Hexagonal NbW3Se8 from first principles

This crystal was derived from NbW3S8 (P-6m2; itself made from WS2 by substitution) by replacing S by Se.

The geometry is from rev-vdW-DF2 (VASP, 450 eV cutoff) under symmetry constraints.

Computing times, on virtual CPUs of a shared server
Method | k-points | One run
rev-vdW-DF2 (VASP) | 11×11×1 | 2.7 min on 8 CPUs
One run is the wall time to compute the 12-atom cell from scratch, at fixed geometry with those k-points, plus any analysis of its bands, orbitals and charges, which differs between methods.

The density of states is a broadened average over interpolated bands, and can be 20% or more from the value at the Fermi level itself. The orbitals' densities at the program's own Fermi level add up to more than the rev-vdW-DF2 density of states. Two such values in three are over 10% too low, and some by half.

data_NbW3Se8
_symmetry_space_group_name_H-M 'P-6m2'
_symmetry_Int_Tables_number 187
_cell_length_a 3.338
_cell_length_b 3.338
_cell_length_c 26.003
_cell_angle_alpha 90
_cell_angle_beta 90
_cell_angle_gamma 120
loop_
_atom_site_label
_atom_site_fract_x
_atom_site_fract_y
_atom_site_fract_z
Se1 0.3333 0.6667 0.1857
Se2 0 0 0.0644
Se3 0.3333 0.6667 0.3144
Se4 0 0 0.4337
Nb1 0.3333 0.6667 0.5
W1 0.3333 0.6667 0
W2 0 0 0.2501

Method | Formation energy (eV/atom) | Volume per atom (Å³) | Density of states within 0.4 eV of E_F (states/eV per atom)
rev-vdW-DF2 | −0.622 | 20.91 | 0.22

It has no band gap in rev-vdW-DF2, and the states at the Fermi level are mainly Nb d and Se p. The tight-binding model GFN1-xTB disagrees on the volume per atom, giving 18.58 Å³.